Relaxed structures: Sr3HfSnO7

In Sr3HfSnO7, every Sr atom was replaced by Ba or Pb. Each began in the structure of Sr3HfSnO7, and the atoms and the lattice relaxed within its symmetry.

Ba3HfSnO7 (I4mm), held on the lattice of Sr3HfSnO7, relaxed in PBEsol (VASP):
{"group": "I4mm", "cell": {"a": 4.083, "c": 20.644}, "sites": [["Ba", "2a", 0, 0, 0.3153], ["Ba", "2a", 0, 0, 0.4991], ["Ba", "2a", 0, 0, 0.6859], ["Hf", "2a", 0, 0, 0.0973], ["O", "2a", 0, 0, 0.195], ["O", "2a", 0, 0, 0.8049], ["O", "2a", 0, 0, 0.9991], ["O", "4b", 0, 0.5, 0.0958], ["O", "4b", 0, 0.5, 0.4047], ["Sn", "2a", 0, 0, 0.9022]]}
